Relaxed structures: ScIn2GaN4

Hydrostatic pressure was applied to ScIn2GaN4. The atoms and the lattice relaxed at each pressure.

ScIn2GaN4 (P3m1), relaxed in PBE (VASP):
{"group": "P3m1", "cell": {"a": 3.477, "c": 11.199}, "sites": [["Ga", "1a", 0, 0, 0.2467], ["In", "1b", "1/3", "2/3", 0.0045], ["In", "1b", "1/3", "2/3", 0.4942], ["N", "1a", 0, 0, 0.0722], ["N", "1a", 0, 0, 0.5647], ["N", "1b", "1/3", "2/3", 0.2969], ["N", "1b", "1/3", "2/3", 0.8089], ["Sc", "1a", 0, 0, 0.7526]]}

ScIn2GaN4 (P3m1), at 2.5 GPa, relaxed in PBE (VASP):
{"group": "P3m1", "cell": {"a": 3.456, "c": 11.133}, "sites": [["Ga", "1a", 0, 0, 0.247], ["In", "1b", "1/3", "2/3", 0.0044], ["In", "1b", "1/3", "2/3", 0.4941], ["N", "1a", 0, 0, 0.0723], ["N", "1a", 0, 0, 0.5646], ["N", "1b", "1/3", "2/3", 0.2968], ["N", "1b", "1/3", "2/3", 0.8089], ["Sc", "1a", 0, 0, 0.7526]]}

ScIn2GaN4 (P3m1), at 5 GPa, relaxed in PBE (VASP):
{"group": "P3m1", "cell": {"a": 3.436, "c": 11.072}, "sites": [["Ga", "1a", 0, 0, 0.2473], ["In", "1b", "1/3", "2/3", 0.0044], ["In", "1b", "1/3", "2/3", 0.4939], ["N", "1a", 0, 0, 0.0725], ["N", "1a", 0, 0, 0.5646], ["N", "1b", "1/3", "2/3", 0.2967], ["N", "1b", "1/3", "2/3", 0.8089], ["Sc", "1a", 0, 0, 0.7526]]}

ScIn2GaN4 (P3m1), at 7.5 GPa, relaxed in PBE (VASP):
{"group": "P3m1", "cell": {"a": 3.418, "c": 11.015}, "sites": [["Ga", "1a", 0, 0, 0.2475], ["In", "1b", "1/3", "2/3", 0.0043], ["In", "1b", "1/3", "2/3", 0.4938], ["N", "1a", 0, 0, 0.0726], ["N", "1a", 0, 0, 0.5645], ["N", "1b", "1/3", "2/3", 0.2965], ["N", "1b", "1/3", "2/3", 0.809], ["Sc", "1a", 0, 0, 0.7525]]}

ScIn2GaN4 (P3m1), at 10 GPa, relaxed in PBE (VASP):
{"group": "P3m1", "cell": {"a": 3.402, "c": 10.962}, "sites": [["Ga", "1a", 0, 0, 0.2478], ["In", "1b", "1/3", "2/3", 0.0042], ["In", "1b", "1/3", "2/3", 0.4937], ["N", "1a", 0, 0, 0.0728], ["N", "1a", 0, 0, 0.5644], ["N", "1b", "1/3", "2/3", 0.2964], ["N", "1b", "1/3", "2/3", 0.809], ["Sc", "1a", 0, 0, 0.7525]]}
